Relaxed structures: CoSi2

In CoSi2, every Si atom was replaced by V or Cu. Each began in the structure of CoSi2, and the atoms and the lattice relaxed within its symmetry.

CoV2 (Fm-3m), unstable to distortion according to a learned potential, relaxed in LDA (VASP):
{"group": "Fm-3m", "cell": {"a": 5.426}, "sites": [["Co", "4a", 0, 0, 0], ["V", "8c", 0.25, 0.25, 0.25]]}
